Computed properties of Sb4O4SeTe (C2/m)

This crystal was modelled from Bi4O4SeTe (C2/m; itself made from Bi2O2Se by substitution) by replacing Bi by Sb.

VASP relaxed the cell in PBE, with PBE PAW potentials (O, Se, Sb, Te), a 520 eV cutoff, Gaussian smearing of 0.1 eV. That geometry also served for r2SCAN (VASP). A copy was also relaxed with the machine-learned potential MACE-MPA-0.

Computing times, on virtual CPUs of a shared server
Method | k-points | One run
PBE (VASP) | 9×9×5 | 3.6 min on 4 CPUs
r2SCAN (VASP) | 9×9×5 | 6.5 min on 8 CPUs
MACE-MPA-0 | n/a | under 1 s on 1 CPU
One run is the wall time to compute the 10-atom cell from scratch, at fixed geometry with those k-points, plus any analysis of its bands, orbitals and charges, which differs between methods.

A machine-learned potential finds that this structure, once disturbed, distorts and gains at least 72 meV per atom. Spin-orbit coupling is left out of the properties listed below, though the crystal holds Te.

The crystal is monoclinic (C2/m). Its primitive cell in fractional coordinates:
a, b, c = 6.591, 6.591, 8.022 Å; α, β, γ = 103.76°, 103.76°, 33.9°
O 0.7482 0.7482 0.1153
O 0.2518 0.2518 0.8847
O 0.7528 0.7528 0.6158
O 0.2472 0.2472 0.3842
Se 0 0 0.5
Te 0 0 0
Sb 0.3462 0.3462 0.1425
Sb 0.646 0.646 0.3665
Sb 0.354 0.354 0.6335
Sb 0.6538 0.6538 0.8575

Band gap (eV): PBE gives 0.09, r2SCAN gives 0.32
Formation energy (eV/atom): PBE gives −0.826, MACE-MPA-0 gives −0.926
Volume per atom (Å³): PBE gives 18.82, MACE-MPA-0 gives 18.53
Harmonic-mean electron mass (m_e): r2SCAN gives 0.177

At 0 K, MACE-MPA-0 finds it unstable, with imaginary vibration at the zone centre (down to 94i cm⁻¹).